Relaxed structures: In4Ga4Se7Te

In In4Ga4Se7Te, every In atom was replaced by Li, Au or Tl. Each began in the structure of In4Ga4Se7Te, and the atoms and the lattice relaxed within its symmetry.

Li4Ga4Se7Te (P3m1), unstable to distortion according to a learned potential, relaxed in rev-vdW-DF2 (VASP):
{"group": "P3m1", "cell": {"a": 3.824, "c": 28.655}, "sites": [["Ga", "1a", 0, 0, 0.2693], ["Ga", "1a", 0, 0, 0.7196], ["Ga", "1b", "1/3", "2/3", 0.4539], ["Ga", "1b", "1/3", "2/3", 0.9273], ["Li", "1a", 0, 0, 0.151], ["Li", "1a", 0, 0, 0.8144], ["Li", "1b", "1/3", "2/3", 0.0709], ["Li", "1b", "1/3", "2/3", 0.5596], ["Se", "1b", "1/3", "2/3", 0.2153], ["Se", "1b", "1/3", "2/3", 0.323], ["Se", "1b", "1/3", "2/3", 0.8471], ["Se", "1c", "2/3", "1/3", 0.1088], ["Se", "1c", "2/3", "1/3", 0.4001], ["Se", "1c", "2/3", "1/3", 0.5148], ["Se", "1c", "2/3", "1/3", 0.9686], ["Te", "1b", "1/3", "2/3", 0.6562]]}

Au4Ga4Se7Te (P3m1), unstable to distortion according to a learned potential, relaxed in rev-vdW-DF2 (VASP):
{"group": "P3m1", "cell": {"a": 4.159, "c": 27.715}, "sites": [["Au", "1a", 0, 0, 0.1923], ["Au", "1a", 0, 0, 0.8084], ["Au", "1b", "1/3", "2/3", 0.057], ["Au", "1b", "1/3", "2/3", 0.5428], ["Ga", "1a", 0, 0, 0.2829], ["Ga", "1a", 0, 0, 0.7177], ["Ga", "1b", "1/3", "2/3", 0.4521], ["Ga", "1b", "1/3", "2/3", 0.9666], ["Se", "1b", "1/3", "2/3", 0.1678], ["Se", "1b", "1/3", "2/3", 0.3209], ["Se", "1b", "1/3", "2/3", 0.8322], ["Se", "1c", "2/3", "1/3", 0.0756], ["Se", "1c", "2/3", "1/3", 0.4161], ["Se", "1c", "2/3", "1/3", 0.5648], ["Se", "1c", "2/3", "1/3", 0.9311], ["Te", "1b", "1/3", "2/3", 0.6719]]}

Tl4Ga4Se7Te (P3m1), relaxed in rev-vdW-DF2 (VASP):
{"group": "P3m1", "cell": {"a": 4.017, "c": 32.76}, "sites": [["Ga", "1a", 0, 0, 0.2934], ["Ga", "1a", 0, 0, 0.7112], ["Ga", "1b", "1/3", "2/3", 0.452], ["Ga", "1b", "1/3", "2/3", 0.9585], ["Se", "1b", "1/3", "2/3", 0.1694], ["Se", "1b", "1/3", "2/3", 0.3265], ["Se", "1b", "1/3", "2/3", 0.8354], ["Se", "1c", "2/3", "1/3", 0.0832], ["Se", "1c", "2/3", "1/3", 0.4195], ["Se", "1c", "2/3", "1/3", 0.5769], ["Se", "1c", "2/3", "1/3", 0.9258], ["Te", "1b", "1/3", "2/3", 0.6712], ["Tl", "1a", 0, 0, 0.2123], ["Tl", "1a", 0, 0, 0.792], ["Tl", "1b", "1/3", "2/3", 0.0396], ["Tl", "1b", "1/3", "2/3", 0.5331]]}

Au4Ga4Se7Te (P3m1), held on the lattice of In4Ga4Se7Te, relaxed in r2SCAN+D3(BJ) (VASP):
{"group": "P3m1", "cell": {"a": 3.925, "c": 33.229}, "sites": [["Au", "1a", 0, 0, 0.1806], ["Au", "1a", 0, 0, 0.8045], ["Au", "1b", "1/3", "2/3", 0.0322], ["Au", "1b", "1/3", "2/3", 0.5614], ["Ga", "1a", 0, 0, 0.2548], ["Ga", "1a", 0, 0, 0.7302], ["Ga", "1b", "1/3", "2/3", 0.4872], ["Ga", "1b", "1/3", "2/3", 0.958], ["Se", "1b", "1/3", "2/3", 0.1529], ["Se", "1b", "1/3", "2/3", 0.2877], ["Se", "1b", "1/3", "2/3", 0.8312], ["Se", "1c", "2/3", "1/3", 0.06], ["Se", "1c", "2/3", "1/3", 0.4543], ["Se", "1c", "2/3", "1/3", 0.5892], ["Se", "1c", "2/3", "1/3", 0.9252], ["Te", "1b", "1/3", "2/3", 0.6905]]}

Au4Ga4Se7Te (P3m1), held on the lattice of In4Ga4Se7Te, relaxed in rev-vdW-DF2 (VASP):
{"group": "P3m1", "cell": {"a": 3.963, "c": 33.029}, "sites": [["Au", "1a", 0, 0, 0.182], ["Au", "1a", 0, 0, 0.8044], ["Au", "1b", "1/3", "2/3", 0.0337], ["Au", "1b", "1/3", "2/3", 0.5597], ["Ga", "1a", 0, 0, 0.2576], ["Ga", "1a", 0, 0, 0.7287], ["Ga", "1b", "1/3", "2/3", 0.4843], ["Ga", "1b", "1/3", "2/3", 0.9581], ["Se", "1b", "1/3", "2/3", 0.1528], ["Se", "1b", "1/3", "2/3", 0.2915], ["Se", "1b", "1/3", "2/3", 0.8325], ["Se", "1c", "2/3", "1/3", 0.0634], ["Se", "1c", "2/3", "1/3", 0.4503], ["Se", "1c", "2/3", "1/3", 0.5891], ["Se", "1c", "2/3", "1/3", 0.9241], ["Te", "1b", "1/3", "2/3", 0.6877]]}
